Relaxed structures: LaNbO4

In LaNbO4, every La atom was replaced by Al or Y. Each began in the structure of LaNbO4, and the atoms and the lattice relaxed within its symmetry.

YNbO4 (I41/a), relaxed in PBE (VASP):
{"group": "I4_1/a", "origin": 2, "cell": {"a": 5.231, "c": 11.097}, "sites": [["Nb", "4a", 0, 0.25, 0.125], ["O", "16f", 0.1744, 0.4981, 0.7863], ["Y", "4b", 0, 0.25, 0.625]]}

YNbO4 (I41/a), held on the lattice of LaNbO4, relaxed in PBE (VASP):
{"group": "I4_1/a", "origin": 2, "cell": {"a": 5.429, "c": 11.724}, "sites": [["Nb", "4a", 0, 0.25, 0.125], ["O", "16f", 0.1603, 0.4953, 0.7926], ["Y", "4b", 0, 0.25, 0.625]]}
